Relaxed structures: MgHg2STe2

In MgHg2STe2, one Te atom in 12 (next to 3 Hg and 1 Mg) was replaced by P, Cl or Se. All runs used one cell of 36 atoms, in which the atoms and the lattice relaxed.

P substituting for Te (next to 3 Hg and 1 Mg) in MgHg2STe2 (Cm), 1 in 12, relaxed in r2SCAN:
36
Lattice="-7.3645 6.597 -0.0003 -7.3645 -6.597 -0.0003 -5.3561 0 11.367" pbc="T T T"
Hg -7.411 -2.195 0.141
Hg -7.411 2.195 0.141
S -7.982 -4.415 1.413
S -7.982 4.415 1.413
S -8.022 0 1.451
Hg -10.563 0 1.828
Hg -10.487 -4.393 1.868
Hg -10.487 4.393 1.868
Te -11.431 -2.202 3.381
Te -4.082 0 3.373
Te -11.431 2.202 3.381
Mg -6.88 -4.374 3.569
Mg -6.915 0 3.614
Mg -6.88 4.374 3.569
Te -14.721 0 5.17
Te -7.284 -2.206 5.257
Te -7.284 2.206 5.257
Hg -10.017 -2.206 5.828
Hg -10.017 2.206 5.828
Hg -17.454 0 5.858
S -10.641 0 7.133
S -10.715 -4.399 7.153
S -10.715 4.399 7.153
Hg -13.153 0 7.55
Hg -5.809 -1.868 7.826
Hg -5.809 1.868 7.826
Te -14.07 -2.233 9.014
Te -14.07 2.233 9.014
P -6.85 0 9.054
Mg -9.392 0 9.227
Mg -9.51 -4.416 9.264
Mg -9.51 4.416 9.264
Te -10.013 -2.185 10.848
Te -10.013 2.185 10.848
Te -17.492 0 10.857
Hg -5.638 0 11.197

P substituting for Te (next to 3 Hg and 1 Mg) in MgHg2STe2 (Cm), 1 in 12, relaxed in PBEsol:
36
Lattice="-7.3051 6.5283 -0.0083 -7.3051 -6.5283 -0.0083 -5.3006 0 11.2979" pbc="T T T"
Hg -7.348 -2.174 0.133
Hg -7.348 2.174 0.133
S -7.929 -4.376 1.365
S -7.964 0 1.409
S -7.929 4.376 1.365
Hg -10.467 0 1.838
Hg -10.403 -4.35 1.855
Hg -10.403 4.35 1.855
Te -11.328 -2.184 3.365
Te -4.037 0 3.363
Te -11.328 2.184 3.365
Mg -6.83 -4.33 3.521
Mg -6.83 4.33 3.521
Mg -6.862 0 3.574
Te -14.583 0 5.142
Te -7.218 -2.187 5.234
Te -7.218 2.187 5.234
Hg -9.935 -2.192 5.802
Hg -17.294 0 5.812
Hg -9.935 2.192 5.802
S -10.633 -4.357 7.083
S -10.553 0 7.064
S -10.633 4.357 7.083
Hg -13.037 0 7.506
Hg -5.774 -1.87 7.753
Hg -5.774 1.87 7.753
Te -13.941 -2.212 8.953
P -6.762 0 8.999
Te -13.941 2.212 8.953
Mg -9.433 -4.373 9.195
Mg -9.292 0 9.152
Mg -9.433 4.373 9.195
Te -9.918 -2.159 10.795
Te -17.326 0 10.811
Te -9.918 2.159 10.795
Hg -5.551 0 11.13

Cl substituting for Te (next to 3 Hg and 1 Mg) in MgHg2STe2 (Cm), 1 in 12, relaxed in r2SCAN:
36
Lattice="-7.3797 6.7793 0.0047 -7.3797 -6.7793 0.0047 -5.3742 0 11.3272" pbc="T T T"
Hg -7.314 -2.209 0.278
Hg -7.314 2.209 0.278
Hg -14.624 0 0.617
S -8.024 -4.482 1.445
S -8.024 4.482 1.445
S -8.063 0 1.462
Hg -10.576 -4.499 1.874
Hg -10.614 0 1.885
Hg -10.576 4.499 1.874
Te -11.489 -2.262 3.342
Te -4.063 0 3.308
Te -11.489 2.262 3.342
Mg -6.92 -4.511 3.614
Mg -6.854 0 3.566
Mg -6.92 4.511 3.614
Te -7.45 -2.228 5.133
Te -7.45 2.228 5.133
Te -14.691 0 5.2
Hg -17.44 0 5.77
Hg -10.206 -2.189 5.859
Hg -10.206 2.189 5.859
S -10.702 -4.538 7.064
S -10.702 4.538 7.064
S -10.705 0 7.194
Hg -13.178 -4.198 7.351
Hg -13.178 4.198 7.351
Hg -13.259 0 7.736
Cl -6.906 0 8.875
Te -14.15 -2.299 9.105
Te -14.15 2.299 9.105
Mg -9.599 -4.49 9.222
Mg -9.241 0 9.172
Mg -9.599 4.49 9.222
Te -10 -2.21 10.74
Te -17.456 0 10.734
Te -10 2.21 10.74

Cl substituting for Te (next to 3 Hg and 1 Mg) in MgHg2STe2 (Cm), 1 in 12, relaxed in PBEsol:
36
Lattice="-7.3191 6.7131 -0.0183 -7.3191 -6.7131 -0.0183 -5.2948 0 11.2313" pbc="T T T"
Hg -7.264 -2.187 0.221
Hg -7.264 2.187 0.221
Hg -14.467 0 0.593
S -7.958 -4.434 1.383
S -7.992 0 1.397
S -7.958 4.434 1.383
Hg -10.477 -4.456 1.837
Hg -10.477 4.456 1.837
Hg -10.498 0 1.876
Te -11.375 -2.244 3.295
Te -3.996 0 3.286
Te -11.375 2.244 3.295
Mg -6.782 0 3.497
Mg -6.861 -4.464 3.555
Mg -6.861 4.464 3.555
Te -7.379 -2.201 5.084
Te -14.545 0 5.133
Te -7.379 2.201 5.084
Hg -17.274 0 5.697
Hg -10.108 -2.19 5.8
Hg -10.108 2.19 5.8
S -10.616 -4.501 6.971
S -10.616 4.501 6.971
S -10.605 0 7.089
Hg -13.08 -4.203 7.285
Hg -13.08 4.203 7.285
Hg -13.119 0 7.627
Cl -6.779 0 8.738
Te -14.012 -2.271 8.997
Te -14.012 2.271 8.997
Mg -9.511 -4.443 9.127
Mg -9.125 0 9.051
Mg -9.511 4.443 9.127
Te -17.24 0 10.644
Te -9.877 -2.176 10.652
Te -9.877 2.176 10.652

Se substituting for Te (next to 3 Hg and 1 Mg) in MgHg2STe2 (Cm), 1 in 12, relaxed in r2SCAN:
36
Lattice="-7.3702 6.705 -0.0161 -7.3702 -6.705 -0.0161 -5.3353 0 11.2617" pbc="T T T"
Hg -7.373 -2.212 0.131
Hg -0.074 0 0.075
Hg -7.373 2.212 0.131
S -7.995 -4.475 1.378
S -8.015 0 1.416
S -7.995 4.475 1.378
Hg -10.514 -4.469 1.855
Hg -10.544 0 1.885
Hg -10.514 4.469 1.855
Te -11.447 -2.247 3.311
Te -4.063 0 3.322
Te -11.447 2.247 3.311
Mg -6.883 -4.473 3.54
Mg -6.883 4.473 3.54
Mg -6.873 0 3.557
Te -7.364 -2.233 5.132
Te -14.694 0 5.117
Te -7.364 2.233 5.132
Hg -10.107 -2.249 5.788
Hg -17.431 0 5.753
Hg -10.107 2.249 5.788
S -10.714 -4.491 7.056
S -10.618 0 7.08
S -10.714 4.491 7.056
Hg -13.239 -4.54 7.548
Hg -13.137 0 7.541
Hg -13.239 4.54 7.548
Te -14.101 -2.252 8.944
Te -14.101 2.252 8.944
Se -6.701 0 8.951
Mg -9.303 0 9.14
Mg -9.54 -4.471 9.173
Mg -9.54 4.471 9.173
Te -9.977 -2.208 10.712
Te -17.404 0 10.716
Te -9.977 2.208 10.712

Se substituting for Te (next to 3 Hg and 1 Mg) in MgHg2STe2 (Cm), 1 in 12, relaxed in PBEsol:
36
Lattice="-7.3123 6.6412 -0.0261 -7.3123 -6.6412 -0.0261 -5.2778 0 11.1881" pbc="T T T"
Hg -7.316 -2.193 0.126
Hg -0.066 0 0.077
Hg -7.316 2.193 0.126
S -7.942 -4.432 1.333
S -7.942 4.432 1.333
S -7.961 0 1.374
Hg -10.43 -4.424 1.836
Hg -10.43 4.424 1.836
Hg -10.456 0 1.866
Te -11.346 -2.224 3.286
Te -4.015 0 3.303
Te -11.346 2.224 3.286
Mg -6.834 -4.43 3.496
Mg -6.82 0 3.515
Mg -6.834 4.43 3.496
Te -7.292 -2.212 5.109
Te -14.565 0 5.083
Te -7.292 2.212 5.109
Hg -10.012 -2.223 5.745
Hg -17.282 0 5.701
Hg -10.012 2.223 5.745
S -10.629 -4.447 6.974
S -10.539 0 7.007
S -10.629 4.447 6.974
Hg -13.121 -4.494 7.494
Hg -13.029 0 7.481
Hg -13.121 4.494 7.494
Te -13.973 -2.229 8.879
Se -6.614 0 8.894
Te -13.973 2.229 8.879
Mg -9.462 -4.427 9.093
Mg -9.216 0 9.062
Mg -9.462 4.427 9.093
Te -17.242 0 10.647
Te -9.882 -2.185 10.652
Te -9.882 2.185 10.652
